Crystal record: HgPbO3 (R-3c)

This crystal was derived from HgSnO3 (R3c; itself made from Al2O3 by substitution) by replacing Sn by Pb.

How was it computed?
Structure relaxed by PBEsol in the program VASP. Relaxed separately: the machine-learned potential SevenNet-l3i5.

Computing times, on virtual CPUs of a shared server
Method | k-points | One run
PBEsol (VASP) | 6×6×6 | not given
TASK (GPAW) | 6×6×6 | 15 min on 2 CPUs
SevenNet-l3i5 | n/a | under 1 s on 1 CPU
One run is the wall time to compute the 10-atom cell from scratch, at fixed geometry with those k-points, plus any analysis of its bands, orbitals and charges, which differs between methods.

What does the calculation predict?
Property | Method and value
Formation energy (eV/atom) | PBEsol gives −0.673, SevenNet-l3i5 gives −0.583
Volume per atom (Å³) | PBEsol gives 14.12, SevenNet-l3i5 gives 14.91
Bulk modulus (GPa) | SevenNet-l3i5 gives 104
Highest TO phonon at Γ (cm⁻¹) | PBEsol gives 556, SevenNet-l3i5 gives 497

It has no band gap in PBEsol.

What is known of its stability?
At 0 K, PBEsol finds it unstable, with imaginary vibration at the zone centre (down to 51i cm⁻¹).

Where are the atoms?
The crystal is trigonal (R-3c). Its primitive cell in JSON:
{"lattice_angstrom": [[2.9047, 1.677, 4.8308], [-2.9047, 1.677, 4.8308], [0.0, -3.354, 4.8308]], "species": ["O", "O", "O", "O", "O", "O", "Pb", "Pb", "Hg", "Hg"], "fractional": [[0.2768, 0.9, 0.5232], [0.4, 0.7768, 0.0232], [0.5232, 0.2768, 0.9], [0.9, 0.5232, 0.2768], [0.0232, 0.4, 0.7768], [0.7768, 0.0232, 0.4], [0.15, 0.15, 0.15], [0.65, 0.65, 0.65], [0.4, 0.4, 0.4], [0.9, 0.9, 0.9]]}

Hg has 3 O at 2.19 Å; Pb has 6 O at 2.19 Å.